Relaxed structures: RhPt3Al4

In RhPt3Al4, one Al atom in 16 (next to 6 Al, 5 Pt and 2 Rh) was replaced by Zn or Pb. All runs used one cell of 32 atoms, in which the atoms and the lattice relaxed.

Zn substituting for Al (next to 6 Al, 5 Pt and 2 Rh) in RhPt3Al4 (R3), 1 in 16, relaxed in r2SCAN:
32
Lattice="-0.0037 0.0035 -8.4121 -6.8807 3.9724 -2.8087 6.8715 3.9606 -2.8026" pbc="T T T"
Zn -0.629 6.31 -12.06
Pt -2.772 3.575 -10.1
Pt 4.095 3.566 -10.096
Pt 1.049 6.567 -10.076
Al -0.636 2.36 -9.257
Al -5.183 4.223 -9.269
Al 1.705 4.235 -9.256
Al -1.089 5.331 -9.281
Rh 3.435 5.944 -8.42
Rh -3.448 5.952 -8.428
Al -3.442 1.991 -8.154
Al 3.442 1.989 -8.154
Al -0.011 7.932 -8.163
Pt 1.024 2.594 -7.283
Pt -1.71 3.766 -7.296
Pt 5.145 3.785 -7.269
Pt 0.661 5.552 -7.286
Al -1.094 1.342 -6.463
Al -4.07 4.345 -6.47
Al 2.796 4.33 -6.458
Al -1.732 6.217 -6.448
Al -0.014 3.987 -5.331
Pt 0.665 1.578 -4.493
Pt -2.443 4.562 -4.498
Pt 4.466 4.569 -4.476
Pt 1.756 5.726 -4.498
Al -1.723 2.258 -3.651
Al 2.345 3.326 -3.656
Al -4.536 3.337 -3.647
Rh 0.008 3.927 -2.79
Pt 1.737 1.776 -1.679
Rh -0.002 0.025 -0.04

Zn substituting for Al (next to 6 Al, 5 Pt and 2 Rh) in RhPt3Al4 (R3), 1 in 16, relaxed in PBEsol:
32
Lattice="-0.0034 0.0039 -8.3907 -6.8655 3.9639 -2.8016 6.8571 3.9533 -2.7959" pbc="T T T"
Zn -0.63 6.298 -12.032
Al -3.427 5.949 -10.934
Pt -2.763 3.563 -10.072
Pt 4.088 3.557 -10.07
Pt 1.041 6.552 -10.052
Al -1.087 5.321 -9.261
Al -0.633 2.355 -9.235
Al -5.174 4.214 -9.247
Al 1.703 4.227 -9.235
Rh -3.439 5.939 -8.409
Al -3.435 1.987 -8.132
Al -0.01 7.916 -8.142
Pt 1.018 2.589 -7.262
Pt -1.703 3.764 -7.276
Pt 5.137 3.781 -7.25
Pt 0.664 5.537 -7.268
Al -4.061 4.335 -6.455
Al -1.09 1.336 -6.446
Al 2.791 4.322 -6.442
Al -1.724 6.205 -6.429
Rh -3.428 1.98 -5.606
Al -0.014 3.983 -5.315
Pt 0.668 1.573 -4.479
Pt -2.441 4.552 -4.485
Pt 4.452 4.559 -4.465
Pt 1.752 5.72 -4.484
Al -1.719 2.254 -3.643
Al -4.526 3.33 -3.639
Al 2.34 3.322 -3.647
Rh 0.008 3.922 -2.787
Pt 1.734 1.777 -1.673
Rh 0 0.024 -0.042

Zn substituting for Al (next to 6 Al, 5 Pt and 2 Rh) in RhPt3Al4 (R3), 1 in 16, relaxed in HSE06:
32
Lattice="-0.0031 0.0046 -8.3913 -6.8782 3.9714 -2.8018 6.8674 3.9563 -2.7967" pbc="T T T"
Zn -0.625 6.299 -12.03
Pt -2.761 3.563 -10.07
Pt 4.095 3.556 -10.07
Pt 1.04 6.56 -10.041
Al -1.095 5.325 -9.263
Al -0.632 2.355 -9.236
Al -5.176 4.228 -9.247
Al 1.704 4.24 -9.234
Rh 3.436 5.938 -8.412
Al -3.441 1.995 -8.132
Al 3.44 1.987 -8.133
Al -0.014 7.926 -8.143
Pt 1.007 2.588 -7.26
Pt -1.706 3.782 -7.272
Pt 0.67 5.539 -7.263
Pt 5.144 3.798 -7.246
Al -4.063 4.339 -6.46
Al -1.103 1.342 -6.45
Al 2.798 4.32 -6.446
Al -1.728 6.222 -6.434
Rh 3.432 1.98 -5.62
Al -0.013 3.986 -5.314
Pt 0.675 1.566 -4.477
Pt -2.461 4.554 -4.483
Pt 4.45 4.561 -4.46
Pt 1.764 5.733 -4.486
Al 2.334 3.321 -3.654
Al -1.717 2.266 -3.644
Al -4.543 3.335 -3.639
Rh 0.011 3.913 -2.791
Pt 1.741 1.788 -1.668
Rh -0.002 0.029 -0.055

Zn substituting for Al (next to 6 Al, 5 Pt and 2 Rh) in RhPt3Al4 (R3), 1 in 16, relaxed in HISS:
32
Lattice="-0.0023 0.0045 -8.3658 -6.8551 3.9579 -2.7926 6.8454 3.9438 -2.7888" pbc="T T T"
Zn -0.621 6.277 -11.994
Pt -2.748 3.547 -10.038
Pt 4.086 3.541 -10.038
Pt 1.032 6.538 -10.008
Al -0.629 2.345 -9.208
Al -5.157 4.216 -9.217
Al 1.7 4.228 -9.207
Al -1.092 5.308 -9.236
Rh 3.425 5.918 -8.392
Al -3.429 1.989 -8.106
Al 3.429 1.981 -8.106
Al -0.013 7.899 -8.116
Pt 0.998 2.578 -7.237
Pt -1.698 3.776 -7.248
Pt 5.131 3.79 -7.226
Pt 0.673 5.518 -7.239
Al -1.101 1.339 -6.431
Al -4.048 4.323 -6.439
Al 2.791 4.304 -6.427
Al -1.72 6.203 -6.414
Rh 3.421 1.974 -5.608
Al -0.011 3.974 -5.297
Pt 0.677 1.558 -4.461
Pt -2.456 4.539 -4.466
Pt 1.76 5.721 -4.471
Pt 4.431 4.545 -4.445
Al -1.71 2.259 -3.634
Al -4.529 3.325 -3.627
Al 2.324 3.311 -3.643
Rh 0.011 3.899 -2.788
Pt 1.736 1.786 -1.662
Rh -0.002 0.028 -0.059

Pb substituting for Al (next to 6 Al, 5 Pt and 2 Rh) in RhPt3Al4 (R3), 1 in 16, relaxed in r2SCAN:
32
Lattice="-0.0152 0.0001 -8.4634 -6.9667 4.0134 -2.8336 6.9326 3.9718 -2.8087" pbc="T T T"
Pb -0.658 6.355 -12.138
Pt -2.795 3.634 -10.169
Pt 4.022 3.626 -10.186
Pt 1.096 6.612 -10.045
Al -0.663 2.383 -9.314
Al 1.684 4.245 -9.29
Al -5.183 4.286 -9.333
Al -1.114 5.353 -9.264
Rh 3.439 5.955 -8.451
Al -3.479 2.033 -8.206
Al 3.396 1.988 -8.207
Pt 1.006 2.594 -7.346
Pt -1.764 3.796 -7.32
Pt 0.629 5.58 -7.292
Pt 5.155 3.82 -7.239
Al -1.8 6.287 -6.551
Al -1.156 1.402 -6.486
Al 2.797 4.34 -6.502
Al -4.133 4.394 -6.521
Rh 3.463 2.002 -5.656
Al 0 3.925 -5.392
Pt -2.533 4.537 -4.561
Pt 1.86 5.733 -4.555
Pt 0.662 1.556 -4.543
Pt 4.515 4.608 -4.49
Al -1.747 2.279 -3.67
Al 2.361 3.321 -3.697
Al -4.608 3.37 -3.686
Rh 0.021 3.907 -2.803
Al -0.008 0.012 -2.555
Pt 1.739 1.777 -1.704
Rh 0.025 0.058 -0.053

Pb substituting for Al (next to 6 Al, 5 Pt and 2 Rh) in RhPt3Al4 (R3), 1 in 16, relaxed in PBEsol:
32
Lattice="-0.0167 0.0015 -8.4411 -6.9521 4.0055 -2.8281 6.9165 3.9632 -2.8007" pbc="T T T"
Pb -0.66 6.344 -12.108
Pt 4.014 3.616 -10.159
Pt -2.789 3.623 -10.142
Pt 1.084 6.597 -10.018
Al -0.664 2.378 -9.29
Al 1.679 4.238 -9.268
Al -5.178 4.278 -9.311
Al -1.116 5.344 -9.246
Rh 3.43 5.946 -8.433
Al -3.475 2.029 -8.184
Al 3.395 1.985 -8.185
Pt 0.998 2.589 -7.324
Pt -1.759 3.793 -7.301
Pt 0.63 5.565 -7.274
Pt 5.145 3.814 -7.217
Al -1.153 1.395 -6.471
Al 2.79 4.331 -6.487
Al -4.125 4.386 -6.507
Al -1.794 6.274 -6.53
Rh 3.454 1.997 -5.644
Al -0.003 3.922 -5.375
Pt -2.53 4.528 -4.551
Pt 0.663 1.55 -4.528
Pt 4.497 4.595 -4.479
Pt 1.855 5.728 -4.541
Al -1.747 2.274 -3.661
Al 2.352 3.317 -3.687
Al -4.599 3.362 -3.681
Rh 0.019 3.898 -2.8
Al -0.007 0.014 -2.546
Pt 1.737 1.779 -1.696
Rh 0.027 0.059 -0.054

Pb substituting for Al (next to 6 Al, 5 Pt and 2 Rh) in RhPt3Al4 (R3), 1 in 16, relaxed in HSE06:
32
Lattice="-0.0152 0.0025 -8.4377 -6.9568 4.009 -2.8262 6.9235 3.9689 -2.8013" pbc="T T T"
Pb -0.655 6.348 -12.108
Pt -2.78 3.618 -10.127
Pt 4.029 3.614 -10.15
Pt 1.073 6.601 -10.014
Al -0.654 2.375 -9.293
Al 1.686 4.25 -9.269
Al -5.176 4.292 -9.308
Al -1.123 5.347 -9.242
Rh 3.435 5.951 -8.44
Al -3.476 2.028 -8.177
Al 3.396 1.986 -8.179
Pt 0.99 2.59 -7.32
Pt -1.759 3.809 -7.292
Pt 0.641 5.561 -7.269
Pt 5.159 3.832 -7.218
Al -1.16 1.4 -6.468
Al 2.801 4.333 -6.483
Al -4.124 4.379 -6.503
Al -1.79 6.29 -6.536
Rh 3.459 2.004 -5.65
Al 0.001 3.923 -5.373
Pt 0.677 1.548 -4.525
Pt -2.542 4.532 -4.538
Pt 4.492 4.599 -4.476
Pt 1.857 5.749 -4.535
Al -1.743 2.285 -3.662
Al 2.349 3.322 -3.685
Al -4.611 3.366 -3.68
Rh 0.02 3.906 -2.81
Al -0.006 0.015 -2.545
Pt 1.74 1.79 -1.692
Rh 0.026 0.054 -0.064

Pb substituting for Al (next to 6 Al, 5 Pt and 2 Rh) in RhPt3Al4 (R3), 1 in 16, relaxed in HISS:
32
Lattice="-0.0151 0.003 -8.4108 -6.9319 3.9954 -2.8173 6.8997 3.957 -2.7927" pbc="T T T"
Pb -0.652 6.327 -12.071
Pt -2.766 3.601 -10.092
Pt 4.023 3.599 -10.115
Pt 1.061 6.578 -9.984
Al -0.651 2.365 -9.264
Al -5.156 4.28 -9.278
Al 1.683 4.238 -9.241
Al -1.121 5.33 -9.214
Rh 3.422 5.934 -8.419
Al -3.463 2.02 -8.15
Al 3.384 1.979 -8.152
Pt 0.981 2.58 -7.296
Pt -1.751 3.802 -7.266
Pt 5.146 3.824 -7.198
Pt 0.646 5.539 -7.246
Al 2.794 4.318 -6.463
Al -4.109 4.362 -6.48
Al -1.782 6.272 -6.517
Al -1.158 1.397 -6.447
Rh 3.447 1.999 -5.637
Al 0.002 3.911 -5.356
Pt 0.681 1.541 -4.508
Pt -2.534 4.519 -4.519
Pt 4.47 4.582 -4.463
Pt 1.848 5.739 -4.519
Al -1.735 2.279 -3.651
Al 2.34 3.314 -3.671
Al -4.596 3.357 -3.668
Rh 0.02 3.897 -2.806
Al -0.007 0.015 -2.536
Pt 1.733 1.789 -1.684
Rh 0.026 0.05 -0.068
